Relaxed structures: Sn3Ge12Si

Biaxial strain was applied to Sn3Ge12Si in the (0001) plane. Positive strain is tensile. Indices refer to the conventional cell of the ordered crystal (R3m). The atoms and the rest of the lattice relaxed, so that the only stress is the imposed one.

Sn3Ge12Si (R3m), relaxed in PBEsol:
{"group": "R3m", "cell": {"a": 4.133, "c": 80.54}, "sites": [["Ge", "3a", 0, 0, 0.0934], ["Ge", "3a", 0, 0, 0.124], ["Ge", "3a", 0, 0, 0.2185], ["Ge", "3a", 0, 0, 0.3774], ["Ge", "3a", 0, 0, 0.4667], ["Ge", "3a", 0, 0, 0.4973], ["Ge", "3a", 0, 0, 0.5967], ["Ge", "3a", 0, 0, 0.6271], ["Ge", "3a", 0, 0, 0.7201], ["Ge", "3a", 0, 0, 0.7507], ["Ge", "3a", 0, 0, 0.84], ["Ge", "3a", 0, 0, 0.97], ["Si", "3a", 0, 0, 0.9998], ["Sn", "3a", 0, 0, 0.2511], ["Sn", "3a", 0, 0, 0.3445], ["Sn", "3a", 0, 0, 0.8729]]}

Sn3Ge12Si (R3m), relaxed in r2SCAN+rVV10:
{"group": "R3m", "cell": {"a": 4.119, "c": 80.467}, "sites": [["Ge", "3a", 0, 0, 0.03], ["Ge", "3a", 0, 0, 0.16], ["Ge", "3a", 0, 0, 0.2493], ["Ge", "3a", 0, 0, 0.2798], ["Ge", "3a", 0, 0, 0.373], ["Ge", "3a", 0, 0, 0.4033], ["Ge", "3a", 0, 0, 0.5028], ["Ge", "3a", 0, 0, 0.5333], ["Ge", "3a", 0, 0, 0.6226], ["Ge", "3a", 0, 0, 0.7815], ["Ge", "3a", 0, 0, 0.876], ["Ge", "3a", 0, 0, 0.9066], ["Si", "3a", 0, 0, 0.0003], ["Sn", "3a", 0, 0, 0.1271], ["Sn", "3a", 0, 0, 0.6555], ["Sn", "3a", 0, 0, 0.749]]}

Sn3Ge12Si (R3m), relaxed in HSE06:
{"group": "R3m", "cell": {"a": 4.126, "c": 81.164}, "sites": [["Ge", "3a", 0, 0, 0.0302], ["Ge", "3a", 0, 0, 0.1592], ["Ge", "3a", 0, 0, 0.2497], ["Ge", "3a", 0, 0, 0.2801], ["Ge", "3a", 0, 0, 0.3732], ["Ge", "3a", 0, 0, 0.4035], ["Ge", "3a", 0, 0, 0.5024], ["Ge", "3a", 0, 0, 0.5328], ["Ge", "3a", 0, 0, 0.6232], ["Ge", "3a", 0, 0, 0.7812], ["Ge", "3a", 0, 0, 0.8761], ["Ge", "3a", 0, 0, 0.9065], ["Si", "3a", 0, 0, 0.0005], ["Sn", "3a", 0, 0, 0.1265], ["Sn", "3a", 0, 0, 0.6559], ["Sn", "3a", 0, 0, 0.7488]]}

Sn3Ge12Si (R3m), -1.6% biaxial strain in the (0001) plane, relaxed in r2SCAN:
{"group": "R3m", "cell": {"a": 4.069, "c": 81.293}, "sites": [["Ge", "3a", 0, 0, 0.0936], ["Ge", "3a", 0, 0, 0.1238], ["Ge", "3a", 0, 0, 0.2187], ["Ge", "3a", 0, 0, 0.3772], ["Ge", "3a", 0, 0, 0.4668], ["Ge", "3a", 0, 0, 0.4971], ["Ge", "3a", 0, 0, 0.5969], ["Ge", "3a", 0, 0, 0.6269], ["Ge", "3a", 0, 0, 0.7203], ["Ge", "3a", 0, 0, 0.7506], ["Ge", "3a", 0, 0, 0.8401], ["Ge", "3a", 0, 0, 0.9701], ["Si", "3a", 0, 0, 0.9996], ["Sn", "3a", 0, 0, 0.2509], ["Sn", "3a", 0, 0, 0.3447], ["Sn", "3a", 0, 0, 0.8727]]}

Sn3Ge12Si (R3m), -1.6% biaxial strain in the (0001) plane, relaxed in PBEsol:
{"group": "R3m", "cell": {"a": 4.067, "c": 81.165}, "sites": [["Ge", "3a", 0, 0, 0.0935], ["Ge", "3a", 0, 0, 0.1238], ["Ge", "3a", 0, 0, 0.2187], ["Ge", "3a", 0, 0, 0.3773], ["Ge", "3a", 0, 0, 0.4668], ["Ge", "3a", 0, 0, 0.4971], ["Ge", "3a", 0, 0, 0.5969], ["Ge", "3a", 0, 0, 0.627], ["Ge", "3a", 0, 0, 0.7203], ["Ge", "3a", 0, 0, 0.7506], ["Ge", "3a", 0, 0, 0.8401], ["Ge", "3a", 0, 0, 0.9702], ["Si", "3a", 0, 0, 0.9996], ["Sn", "3a", 0, 0, 0.2509], ["Sn", "3a", 0, 0, 0.3447], ["Sn", "3a", 0, 0, 0.8726]]}

Sn3Ge12Si (R3m), -1.6% biaxial strain in the (0001) plane, relaxed in HSE06:
{"group": "R3m", "cell": {"a": 4.061, "c": 81.576}, "sites": [["Ge", "3a", 0, 0, 0.03], ["Ge", "3a", 0, 0, 0.1594], ["Ge", "3a", 0, 0, 0.2496], ["Ge", "3a", 0, 0, 0.2799], ["Ge", "3a", 0, 0, 0.3733], ["Ge", "3a", 0, 0, 0.4033], ["Ge", "3a", 0, 0, 0.5027], ["Ge", "3a", 0, 0, 0.5329], ["Ge", "3a", 0, 0, 0.6231], ["Ge", "3a", 0, 0, 0.7812], ["Ge", "3a", 0, 0, 0.8762], ["Ge", "3a", 0, 0, 0.9064], ["Si", "3a", 0, 0, 0.0006], ["Sn", "3a", 0, 0, 0.1269], ["Sn", "3a", 0, 0, 0.6556], ["Sn", "3a", 0, 0, 0.749]]}

Sn3Ge12Si (R3m), -0.8% biaxial strain in the (0001) plane, relaxed in r2SCAN:
{"group": "R3m", "cell": {"a": 4.102, "c": 81.026}, "sites": [["Ge", "3a", 0, 0, 0.0299], ["Ge", "3a", 0, 0, 0.1599], ["Ge", "3a", 0, 0, 0.2494], ["Ge", "3a", 0, 0, 0.2798], ["Ge", "3a", 0, 0, 0.373], ["Ge", "3a", 0, 0, 0.4032], ["Ge", "3a", 0, 0, 0.5028], ["Ge", "3a", 0, 0, 0.5332], ["Ge", "3a", 0, 0, 0.6227], ["Ge", "3a", 0, 0, 0.7814], ["Ge", "3a", 0, 0, 0.8761], ["Ge", "3a", 0, 0, 0.9065], ["Si", "3a", 0, 0, 0.0004], ["Sn", "3a", 0, 0, 0.1272], ["Sn", "3a", 0, 0, 0.6554], ["Sn", "3a", 0, 0, 0.749]]}

Sn3Ge12Si (R3m), -0.8% biaxial strain in the (0001) plane, relaxed in PBEsol:
{"group": "R3m", "cell": {"a": 4.1, "c": 80.851}, "sites": [["Ge", "3a", 0, 0, 0.0934], ["Ge", "3a", 0, 0, 0.1239], ["Ge", "3a", 0, 0, 0.2186], ["Ge", "3a", 0, 0, 0.3773], ["Ge", "3a", 0, 0, 0.4667], ["Ge", "3a", 0, 0, 0.4972], ["Ge", "3a", 0, 0, 0.5968], ["Ge", "3a", 0, 0, 0.6271], ["Ge", "3a", 0, 0, 0.7202], ["Ge", "3a", 0, 0, 0.7506], ["Ge", "3a", 0, 0, 0.84], ["Ge", "3a", 0, 0, 0.9701], ["Si", "3a", 0, 0, 0.9997], ["Sn", "3a", 0, 0, 0.251], ["Sn", "3a", 0, 0, 0.3446], ["Sn", "3a", 0, 0, 0.8727]]}

Sn3Ge12Si (R3m), -0.8% biaxial strain in the (0001) plane, relaxed in HSE06:
{"group": "R3m", "cell": {"a": 4.094, "c": 81.346}, "sites": [["Ge", "3a", 0, 0, 0.0301], ["Ge", "3a", 0, 0, 0.1593], ["Ge", "3a", 0, 0, 0.2496], ["Ge", "3a", 0, 0, 0.28], ["Ge", "3a", 0, 0, 0.3733], ["Ge", "3a", 0, 0, 0.4034], ["Ge", "3a", 0, 0, 0.5025], ["Ge", "3a", 0, 0, 0.5329], ["Ge", "3a", 0, 0, 0.6232], ["Ge", "3a", 0, 0, 0.7812], ["Ge", "3a", 0, 0, 0.8761], ["Ge", "3a", 0, 0, 0.9064], ["Si", "3a", 0, 0, 0.0005], ["Sn", "3a", 0, 0, 0.1267], ["Sn", "3a", 0, 0, 0.6557], ["Sn", "3a", 0, 0, 0.7489]]}

Sn3Ge12Si (R3m), +0.8% biaxial strain in the (0001) plane, relaxed in r2SCAN:
{"group": "R3m", "cell": {"a": 4.168, "c": 80.495}, "sites": [["Ge", "3a", 0, 0, 0.0934], ["Ge", "3a", 0, 0, 0.124], ["Ge", "3a", 0, 0, 0.2184], ["Ge", "3a", 0, 0, 0.3774], ["Ge", "3a", 0, 0, 0.4667], ["Ge", "3a", 0, 0, 0.4974], ["Ge", "3a", 0, 0, 0.5966], ["Ge", "3a", 0, 0, 0.627], ["Ge", "3a", 0, 0, 0.7201], ["Ge", "3a", 0, 0, 0.7507], ["Ge", "3a", 0, 0, 0.84], ["Ge", "3a", 0, 0, 0.97], ["Si", "3a", 0, 0, 0.9998], ["Sn", "3a", 0, 0, 0.2511], ["Sn", "3a", 0, 0, 0.3444], ["Sn", "3a", 0, 0, 0.873]]}

Sn3Ge12Si (R3m), +0.8% biaxial strain in the (0001) plane, relaxed in PBEsol:
{"group": "R3m", "cell": {"a": 4.166, "c": 80.259}, "sites": [["Ge", "3a", 0, 0, 0.0933], ["Ge", "3a", 0, 0, 0.1241], ["Ge", "3a", 0, 0, 0.2184], ["Ge", "3a", 0, 0, 0.3774], ["Ge", "3a", 0, 0, 0.4667], ["Ge", "3a", 0, 0, 0.4974], ["Ge", "3a", 0, 0, 0.5966], ["Ge", "3a", 0, 0, 0.6272], ["Ge", "3a", 0, 0, 0.72], ["Ge", "3a", 0, 0, 0.7507], ["Ge", "3a", 0, 0, 0.84], ["Ge", "3a", 0, 0, 0.9699], ["Si", "3a", 0, 0, 0.9998], ["Sn", "3a", 0, 0, 0.2512], ["Sn", "3a", 0, 0, 0.3444], ["Sn", "3a", 0, 0, 0.873]]}

Sn3Ge12Si (R3m), +0.8% biaxial strain in the (0001) plane, relaxed in HSE06:
{"group": "R3m", "cell": {"a": 4.16, "c": 80.921}, "sites": [["Ge", "3a", 0, 0, 0.0302], ["Ge", "3a", 0, 0, 0.1593], ["Ge", "3a", 0, 0, 0.2496], ["Ge", "3a", 0, 0, 0.2801], ["Ge", "3a", 0, 0, 0.3733], ["Ge", "3a", 0, 0, 0.4037], ["Ge", "3a", 0, 0, 0.5023], ["Ge", "3a", 0, 0, 0.5329], ["Ge", "3a", 0, 0, 0.6232], ["Ge", "3a", 0, 0, 0.7813], ["Ge", "3a", 0, 0, 0.876], ["Ge", "3a", 0, 0, 0.9065], ["Si", "3a", 0, 0, 0.0004], ["Sn", "3a", 0, 0, 0.1265], ["Sn", "3a", 0, 0, 0.656], ["Sn", "3a", 0, 0, 0.7487]]}

Sn3Ge12Si (R3m), +1.6% biaxial strain in the (0001) plane, relaxed in r2SCAN:
{"group": "R3m", "cell": {"a": 4.202, "c": 80.238}, "sites": [["Ge", "3a", 0, 0, 0.0301], ["Ge", "3a", 0, 0, 0.16], ["Ge", "3a", 0, 0, 0.2492], ["Ge", "3a", 0, 0, 0.28], ["Ge", "3a", 0, 0, 0.3729], ["Ge", "3a", 0, 0, 0.4035], ["Ge", "3a", 0, 0, 0.5025], ["Ge", "3a", 0, 0, 0.5333], ["Ge", "3a", 0, 0, 0.6226], ["Ge", "3a", 0, 0, 0.7816], ["Ge", "3a", 0, 0, 0.8759], ["Ge", "3a", 0, 0, 0.9067], ["Si", "3a", 0, 0, 0.0002], ["Sn", "3a", 0, 0, 0.1269], ["Sn", "3a", 0, 0, 0.6557], ["Sn", "3a", 0, 0, 0.7488]]}

Sn3Ge12Si (R3m), +1.6% biaxial strain in the (0001) plane, relaxed in PBEsol:
{"group": "R3m", "cell": {"a": 4.199, "c": 79.994}, "sites": [["Ge", "3a", 0, 0, 0.0933], ["Ge", "3a", 0, 0, 0.1241], ["Ge", "3a", 0, 0, 0.2184], ["Ge", "3a", 0, 0, 0.3774], ["Ge", "3a", 0, 0, 0.4666], ["Ge", "3a", 0, 0, 0.4975], ["Ge", "3a", 0, 0, 0.5965], ["Ge", "3a", 0, 0, 0.6272], ["Ge", "3a", 0, 0, 0.7199], ["Ge", "3a", 0, 0, 0.7508], ["Ge", "3a", 0, 0, 0.84], ["Ge", "3a", 0, 0, 0.9698], ["Si", "3a", 0, 0, 0.9998], ["Sn", "3a", 0, 0, 0.2513], ["Sn", "3a", 0, 0, 0.3442], ["Sn", "3a", 0, 0, 0.8731]]}

Sn3Ge12Si (R3m), +1.6% biaxial strain in the (0001) plane, relaxed in r2SCAN+rVV10:
{"group": "R3m", "cell": {"a": 4.185, "c": 79.913}, "sites": [["Ge", "3a", 0, 0, 0.0301], ["Ge", "3a", 0, 0, 0.16], ["Ge", "3a", 0, 0, 0.2492], ["Ge", "3a", 0, 0, 0.28], ["Ge", "3a", 0, 0, 0.3729], ["Ge", "3a", 0, 0, 0.4035], ["Ge", "3a", 0, 0, 0.5025], ["Ge", "3a", 0, 0, 0.5333], ["Ge", "3a", 0, 0, 0.6226], ["Ge", "3a", 0, 0, 0.7816], ["Ge", "3a", 0, 0, 0.8759], ["Ge", "3a", 0, 0, 0.9067], ["Si", "3a", 0, 0, 0.0001], ["Sn", "3a", 0, 0, 0.1269], ["Sn", "3a", 0, 0, 0.6557], ["Sn", "3a", 0, 0, 0.7488]]}

Sn3Ge12Si (R3m), +1.6% biaxial strain in the (0001) plane, relaxed in HSE06:
{"group": "R3m", "cell": {"a": 4.193, "c": 80.64}, "sites": [["Ge", "3a", 0, 0, 0.0934], ["Ge", "3a", 0, 0, 0.1241], ["Ge", "3a", 0, 0, 0.2185], ["Ge", "3a", 0, 0, 0.377], ["Ge", "3a", 0, 0, 0.467], ["Ge", "3a", 0, 0, 0.4976], ["Ge", "3a", 0, 0, 0.5963], ["Ge", "3a", 0, 0, 0.6268], ["Ge", "3a", 0, 0, 0.7199], ["Ge", "3a", 0, 0, 0.7506], ["Ge", "3a", 0, 0, 0.8406], ["Ge", "3a", 0, 0, 0.9698], ["Si", "3a", 0, 0, 0.9997], ["Sn", "3a", 0, 0, 0.2513], ["Sn", "3a", 0, 0, 0.344], ["Sn", "3a", 0, 0, 0.8735]]}

Sn3Ge12Si (R3m), +1.6% biaxial strain in the (0001) plane, other dimensions held, relaxed in r2SCAN:
{"group": "R3m", "cell": {"a": 4.202, "c": 80.766}, "sites": [["Ge", "3a", 0, 0, 0.0301], ["Ge", "3a", 0, 0, 0.1599], ["Ge", "3a", 0, 0, 0.2493], ["Ge", "3a", 0, 0, 0.28], ["Ge", "3a", 0, 0, 0.373], ["Ge", "3a", 0, 0, 0.4035], ["Ge", "3a", 0, 0, 0.5026], ["Ge", "3a", 0, 0, 0.5333], ["Ge", "3a", 0, 0, 0.6226], ["Ge", "3a", 0, 0, 0.7816], ["Ge", "3a", 0, 0, 0.8759], ["Ge", "3a", 0, 0, 0.9066], ["Si", "3a", 0, 0, 0.0002], ["Sn", "3a", 0, 0, 0.1269], ["Sn", "3a", 0, 0, 0.6557], ["Sn", "3a", 0, 0, 0.7488]]}

Sn3Ge12Si (R3m), +1.6% biaxial strain in the (0001) plane, other dimensions held, relaxed in PBEsol:
{"group": "R3m", "cell": {"a": 4.199, "c": 80.54}, "sites": [["Ge", "3a", 0, 0, 0.0933], ["Ge", "3a", 0, 0, 0.1241], ["Ge", "3a", 0, 0, 0.2185], ["Ge", "3a", 0, 0, 0.3774], ["Ge", "3a", 0, 0, 0.4667], ["Ge", "3a", 0, 0, 0.4974], ["Ge", "3a", 0, 0, 0.5966], ["Ge", "3a", 0, 0, 0.6272], ["Ge", "3a", 0, 0, 0.7199], ["Ge", "3a", 0, 0, 0.7507], ["Ge", "3a", 0, 0, 0.84], ["Ge", "3a", 0, 0, 0.9698], ["Si", "3a", 0, 0, 0.9998], ["Sn", "3a", 0, 0, 0.2513], ["Sn", "3a", 0, 0, 0.3443], ["Sn", "3a", 0, 0, 0.8731]]}

Sn3Ge12Si (R3m), +1.6% biaxial strain in the (0001) plane, other dimensions held, relaxed in HSE06:
{"group": "R3m", "cell": {"a": 4.193, "c": 81.123}, "sites": [["Ge", "3a", 0, 0, 0.0934], ["Ge", "3a", 0, 0, 0.1241], ["Ge", "3a", 0, 0, 0.2186], ["Ge", "3a", 0, 0, 0.3769], ["Ge", "3a", 0, 0, 0.4671], ["Ge", "3a", 0, 0, 0.4977], ["Ge", "3a", 0, 0, 0.5963], ["Ge", "3a", 0, 0, 0.6267], ["Ge", "3a", 0, 0, 0.7199], ["Ge", "3a", 0, 0, 0.7505], ["Ge", "3a", 0, 0, 0.8407], ["Ge", "3a", 0, 0, 0.9698], ["Si", "3a", 0, 0, 0.9996], ["Sn", "3a", 0, 0, 0.2513], ["Sn", "3a", 0, 0, 0.344], ["Sn", "3a", 0, 0, 0.8735]]}
